Relaxed structures: Au2AgIn2Sn

In Au2AgIn2Sn, one Au atom in 8 was replaced by Li, Ni or Zn. All runs used one cell of 24 atoms, in which the atoms and the lattice relaxed.

Au2AgIn2Sn (P-4m2), relaxed in r2SCAN:
{"group": "P-4m2", "cell": {"a": 4.669, "c": 6.376}, "sites": [["Ag", "1d", 0, 0, 0.5], ["Au", "2g", 0, 0.5, 0.2483], ["In", "1b", 0.5, 0.5, 0], ["In", "1c", 0.5, 0.5, 0.5], ["Sn", "1a", 0, 0, 0]]}

Au2AgIn2Sn (P-4m2), relaxed in PBEsol:
{"group": "P-4m2", "cell": {"a": 4.636, "c": 6.325}, "sites": [["Ag", "1d", 0, 0, 0.5], ["Au", "2g", 0, 0.5, 0.2497], ["In", "1b", 0.5, 0.5, 0], ["In", "1c", 0.5, 0.5, 0.5], ["Sn", "1a", 0, 0, 0]]}

Au2AgIn2Sn (P-4m2), relaxed in r2SCAN+rVV10:
{"group": "P-4m2", "cell": {"a": 4.64, "c": 6.34}, "sites": [["Ag", "1d", 0, 0, 0.5], ["Au", "2g", 0, 0.5, 0.2485], ["In", "1b", 0.5, 0.5, 0], ["In", "1c", 0.5, 0.5, 0.5], ["Sn", "1a", 0, 0, 0]]}

Au2AgIn2Sn (P-4m2), relaxed in HSE06:
{"group": "P-4m2", "cell": {"a": 4.682, "c": 6.395}, "sites": [["Ag", "1d", 0, 0, 0.5], ["Au", "2g", 0, 0.5, 0.2467], ["In", "1b", 0.5, 0.5, 0], ["In", "1c", 0.5, 0.5, 0.5], ["Sn", "1a", 0, 0, 0]]}

Au2AgIn2Sn (P-4m2), relaxed in HISS:
{"group": "P-4m2", "cell": {"a": 4.659, "c": 6.375}, "sites": [["Ag", "1d", 0, 0, 0.5], ["Au", "2g", 0, 0.5, 0.2451], ["In", "1b", 0.5, 0.5, 0], ["In", "1c", 0.5, 0.5, 0.5], ["Sn", "1a", 0, 0, 0]]}

Li substituting for Au in Au2AgIn2Sn (P-4m2), 1 in 8, relaxed in r2SCAN:
{"group": "Imm2", "cell": {"a": 9.236, "b": 9.363, "c": 12.744}, "sites": [["Ag", "4c", 0.2421, 0, 0.994], ["Ag", "4c", 0.2485, 0.5, 0.0044], ["Au", "2a", 0, 0, 0.375], ["Au", "2b", 0, 0.5, 0.3728], ["Au", "2b", 0, 0.5, 0.8732], ["Au", "8e", 0.25, 0.2456, 0.1247], ["In", "4d", 0, 0.2427, 0.7538], ["In", "4d", 0, 0.2502, 0.4993], ["In", "4d", 0, 0.2507, 0.2505], ["In", "4d", 0, 0.2539, 0.9989], ["Li", "2a", 0, 0, 0.8815], ["Sn", "4c", 0.2445, 0, 0.7488], ["Sn", "4c", 0.2499, 0.5, 0.7498]]}

Li substituting for Au in Au2AgIn2Sn (P-4m2), 1 in 8, relaxed in PBEsol:
{"group": "Imm2", "cell": {"a": 9.185, "b": 9.282, "c": 12.635}, "sites": [["Ag", "4c", 0.2416, 0, 0.9937], ["Ag", "4c", 0.249, 0.5, 0.004], ["Au", "2a", 0, 0, 0.3753], ["Au", "2b", 0, 0.5, 0.374], ["Au", "2b", 0, 0.5, 0.8745], ["Au", "8e", 0.2499, 0.2457, 0.1241], ["In", "4d", 0, 0.2428, 0.7536], ["In", "4d", 0, 0.2499, 0.4994], ["In", "4d", 0, 0.2511, 0.2502], ["In", "4d", 0, 0.2519, 0.9987], ["Li", "2a", 0, 0, 0.8817], ["Sn", "4c", 0.2447, 0, 0.7492], ["Sn", "4c", 0.2497, 0.5, 0.7503]]}

Li substituting for Au in Au2AgIn2Sn (P-4m2), 1 in 8, relaxed in r2SCAN+rVV10:
{"group": "Imm2", "cell": {"a": 9.181, "b": 9.294, "c": 12.682}, "sites": [["Ag", "4c", 0.2399, 0, 0.9927], ["Ag", "4c", 0.2489, 0.5, 0.0049], ["Au", "2a", 0, 0, 0.3754], ["Au", "2b", 0, 0.5, 0.3731], ["Au", "2b", 0, 0.5, 0.8746], ["Au", "8e", 0.25, 0.2449, 0.1247], ["In", "4d", 0, 0.2431, 0.7538], ["In", "4d", 0, 0.2506, 0.4994], ["In", "4d", 0, 0.2509, 0.2504], ["In", "4d", 0, 0.2514, 0.9986], ["Li", "2a", 0, 0, 0.8798], ["Sn", "4c", 0.2443, 0, 0.7487], ["Sn", "4c", 0.2497, 0.5, 0.7507]]}

Li substituting for Au in Au2AgIn2Sn (P-4m2), 1 in 8, relaxed in HSE06:
{"group": "Imm2", "cell": {"a": 9.259, "b": 9.409, "c": 12.783}, "sites": [["Ag", "4c", 0.2462, 0, 0.9961], ["Ag", "4c", 0.2486, 0.5, 0.0029], ["Au", "2a", 0, 0, 0.3732], ["Au", "2b", 0, 0.5, 0.3713], ["Au", "2b", 0, 0.5, 0.8696], ["Au", "8e", 0.2498, 0.253, 0.6254], ["In", "4d", 0, 0.2413, 0.7542], ["In", "4d", 0, 0.249, 0.499], ["In", "4d", 0, 0.2503, 0.2506], ["In", "4d", 0, 0.2603, 0.9999], ["Li", "2a", 0, 0, 0.885], ["Sn", "4c", 0.2443, 0, 0.7489], ["Sn", "4c", 0.2497, 0, 0.2481]]}

Li substituting for Au in Au2AgIn2Sn (P-4m2), 1 in 8, relaxed in HISS:
{"group": "Imm2", "cell": {"a": 9.214, "b": 9.395, "c": 12.737}, "sites": [["Ag", "4c", 0.2486, 0.5, 0.0021], ["Ag", "4c", 0.2495, 0.5, 0.4977], ["Au", "2a", 0, 0, 0.3719], ["Au", "2b", 0, 0.5, 0.3692], ["Au", "2b", 0, 0.5, 0.8665], ["Au", "8e", 0.2496, 0.2521, 0.626], ["In", "4d", 0, 0.2399, 0.7548], ["In", "4d", 0, 0.2483, 0.4984], ["In", "4d", 0, 0.2496, 0.2506], ["In", "4d", 0, 0.2657, 0.0006], ["Li", "2a", 0, 0, 0.8887], ["Sn", "4c", 0.2434, 0, 0.7491], ["Sn", "4c", 0.2493, 0, 0.2465]]}

Ni substituting for Au in Au2AgIn2Sn (P-4m2), 1 in 8, relaxed in r2SCAN:
{"group": "Imm2", "cell": {"a": 9.154, "b": 9.265, "c": 12.775}, "sites": [["Ag", "4d", 0, 0.2338, 0.2617], ["Ag", "4d", 0, 0.2472, 0.7451], ["Au", "2a", 0, 0, 0.8754], ["Au", "2b", 0, 0.5, 0.3762], ["Au", "2b", 0, 0.5, 0.8668], ["Au", "8e", 0.2443, 0.2501, 0.1239], ["In", "4c", 0.227, 0, 0.2552], ["In", "4c", 0.2446, 0, 0.4958], ["In", "4c", 0.2471, 0.5, 0.5027], ["In", "4c", 0.2476, 0.5, 0.2484], ["Ni", "2a", 0, 0, 0.3895], ["Sn", "4d", 0, 0.2381, 0.4955], ["Sn", "4d", 0, 0.2532, 0.9937]]}

Ni substituting for Au in Au2AgIn2Sn (P-4m2), 1 in 8, relaxed in PBEsol:
{"group": "Imm2", "cell": {"a": 9.089, "b": 9.227, "c": 12.654}, "sites": [["Ag", "4d", 0, 0.2341, 0.2593], ["Ag", "4d", 0, 0.2468, 0.7482], ["Au", "2a", 0, 0, 0.8771], ["Au", "2b", 0, 0.5, 0.3729], ["Au", "2b", 0, 0.5, 0.8676], ["Au", "8e", 0.2474, 0.2496, 0.1246], ["In", "4c", 0.2278, 0, 0.255], ["In", "4c", 0.2442, 0, 0.4963], ["In", "4c", 0.2456, 0.5, 0.5025], ["In", "4c", 0.2499, 0, 0.748], ["Ni", "2a", 0, 0, 0.3872], ["Sn", "4d", 0, 0.2388, 0.4933], ["Sn", "4d", 0, 0.2534, 0.9959]]}

Ni substituting for Au in Au2AgIn2Sn (P-4m2), 1 in 8, relaxed in r2SCAN+rVV10:
{"group": "Imm2", "cell": {"a": 9.104, "b": 9.21, "c": 12.701}, "sites": [["Ag", "4d", 0, 0.2339, 0.2604], ["Ag", "4d", 0, 0.2469, 0.7463], ["Au", "2a", 0, 0, 0.8766], ["Au", "2b", 0, 0.5, 0.3748], ["Au", "2b", 0, 0.5, 0.8674], ["Au", "8e", 0.2457, 0.25, 0.124], ["In", "4c", 0.2278, 0, 0.255], ["In", "4c", 0.2445, 0, 0.4958], ["In", "4c", 0.2464, 0.5, 0.5025], ["In", "4c", 0.2488, 0.5, 0.2484], ["Ni", "2a", 0, 0, 0.3885], ["Sn", "4d", 0, 0.2385, 0.4947], ["Sn", "4d", 0, 0.2533, 0.995]]}

Ni substituting for Au in Au2AgIn2Sn (P-4m2), 1 in 8, relaxed in HSE06:
{"group": "Imm2", "cell": {"a": 9.182, "b": 9.289, "c": 12.8}, "sites": [["Ag", "4d", 0, 0.2356, 0.2598], ["Ag", "4d", 0, 0.2482, 0.7465], ["Au", "2a", 0, 0, 0.8767], ["Au", "2b", 0, 0.5, 0.3767], ["Au", "2b", 0, 0.5, 0.8703], ["Au", "8e", 0.2462, 0.2501, 0.1229], ["In", "4c", 0.2274, 0, 0.2554], ["In", "4c", 0.2432, 0, 0.4958], ["In", "4c", 0.2469, 0.5, 0.5026], ["In", "4c", 0.2478, 0.5, 0.2485], ["Ni", "2a", 0, 0, 0.3891], ["Sn", "4d", 0, 0.238, 0.494], ["Sn", "4d", 0, 0.2526, 0.9952]]}

Ni substituting for Au in Au2AgIn2Sn (P-4m2), 1 in 8, relaxed in HISS:
{"group": "Imm2", "cell": {"a": 9.154, "b": 9.243, "c": 12.755}, "sites": [["Ag", "4d", 0, 0.2352, 0.2574], ["Ag", "4d", 0, 0.2486, 0.7488], ["Au", "2a", 0, 0, 0.8789], ["Au", "2b", 0, 0.5, 0.3751], ["Au", "2b", 0, 0.5, 0.8739], ["Au", "8e", 0.2489, 0.2501, 0.1222], ["In", "4c", 0.229, 0, 0.2553], ["In", "4c", 0.2415, 0, 0.4956], ["In", "4c", 0.2458, 0.5, 0.5021], ["In", "4c", 0.2495, 0.5, 0.2485], ["Ni", "2a", 0, 0, 0.388], ["Sn", "4d", 0, 0.2382, 0.492], ["Sn", "4d", 0, 0.252, 0.9979]]}

Zn substituting for Au in Au2AgIn2Sn (P-4m2), 1 in 8, relaxed in r2SCAN:
{"group": "Imm2", "cell": {"a": 9.27, "b": 9.31, "c": 12.795}, "sites": [["Ag", "4c", 0.2397, 0, 0.9957], ["Ag", "4c", 0.2499, 0.5, 0.0006], ["Au", "2a", 0, 0, 0.373], ["Au", "2b", 0, 0.5, 0.3763], ["Au", "2b", 0, 0.5, 0.8731], ["Au", "8e", 0.2497, 0.251, 0.6253], ["In", "4d", 0, 0.2464, 0.7514], ["In", "4d", 0, 0.2492, 0.4998], ["In", "4d", 0, 0.2517, 0.2503], ["In", "4d", 0, 0.2518, 0.9999], ["Sn", "4c", 0.2464, 0, 0.7514], ["Sn", "4c", 0.2499, 0.5, 0.7489], ["Zn", "2a", 0, 0, 0.8802]]}

Zn substituting for Au in Au2AgIn2Sn (P-4m2), 1 in 8, relaxed in PBEsol:
{"group": "Imm2", "cell": {"a": 9.213, "b": 9.244, "c": 12.681}, "sites": [["Ag", "4c", 0.2405, 0, 0.9956], ["Ag", "4c", 0.2498, 0.5, 0.0005], ["Au", "2a", 0, 0, 0.3739], ["Au", "2b", 0, 0.5, 0.3768], ["Au", "2b", 0, 0.5, 0.8736], ["Au", "8e", 0.2497, 0.2512, 0.6247], ["In", "4d", 0, 0.2462, 0.7514], ["In", "4d", 0, 0.2491, 0.4998], ["In", "4d", 0, 0.2515, 0.2503], ["In", "4d", 0, 0.2518, 0.9999], ["Sn", "4c", 0.2469, 0, 0.7512], ["Sn", "4c", 0.25, 0.5, 0.7492], ["Zn", "2a", 0, 0, 0.8811]]}

Zn substituting for Au in Au2AgIn2Sn (P-4m2), 1 in 8, relaxed in r2SCAN+rVV10:
{"group": "Imm2", "cell": {"a": 9.222, "b": 9.258, "c": 12.706}, "sites": [["Ag", "4c", 0.2396, 0, 0.9957], ["Ag", "4c", 0.25, 0, 0.5006], ["Au", "2a", 0, 0, 0.373], ["Au", "2b", 0, 0.5, 0.3767], ["Au", "2b", 0, 0.5, 0.8734], ["Au", "8e", 0.2497, 0.251, 0.6252], ["In", "4d", 0, 0.2462, 0.7514], ["In", "4d", 0, 0.2491, 0.4998], ["In", "4d", 0, 0.2513, 0.9997], ["In", "4d", 0, 0.2518, 0.2503], ["Sn", "4c", 0.2466, 0, 0.7515], ["Sn", "4c", 0.2499, 0.5, 0.749], ["Zn", "2a", 0, 0, 0.8801]]}

Zn substituting for Au in Au2AgIn2Sn (P-4m2), 1 in 8, relaxed in HSE06:
{"group": "Imm2", "cell": {"a": 9.3, "b": 9.348, "c": 12.837}, "sites": [["Ag", "4c", 0.2427, 0, 0.9971], ["Ag", "4c", 0.2497, 0.5, 0.0001], ["Au", "2a", 0, 0, 0.372], ["Au", "2b", 0, 0.5, 0.3747], ["Au", "2b", 0, 0.5, 0.8713], ["Au", "8e", 0.2497, 0.2505, 0.6261], ["In", "4d", 0, 0.2466, 0.7511], ["In", "4d", 0, 0.2492, 0.4995], ["In", "4d", 0, 0.2514, 0.2503], ["In", "4d", 0, 0.2549, 0.0006], ["Sn", "4c", 0.2466, 0, 0.7511], ["Sn", "4c", 0.2499, 0, 0.2485], ["Zn", "2a", 0, 0, 0.8816]]}

Zn substituting for Au in Au2AgIn2Sn (P-4m2), 1 in 8, relaxed in HISS:
{"group": "Imm2", "cell": {"a": 9.27, "b": 9.309, "c": 12.774}, "sites": [["Ag", "4c", 0.2424, 0, 0.9971], ["Ag", "4c", 0.2498, 0.5, 0.9999], ["Au", "2a", 0, 0, 0.371], ["Au", "2b", 0, 0.5, 0.374], ["Au", "2b", 0, 0.5, 0.8708], ["Au", "8e", 0.2496, 0.2504, 0.6268], ["In", "4d", 0, 0.2466, 0.7511], ["In", "4d", 0, 0.2493, 0.4994], ["In", "4d", 0, 0.2515, 0.2502], ["In", "4d", 0, 0.2545, 0.0006], ["Sn", "4c", 0.2463, 0, 0.7514], ["Sn", "4c", 0.2499, 0, 0.2486], ["Zn", "2a", 0, 0, 0.8805]]}
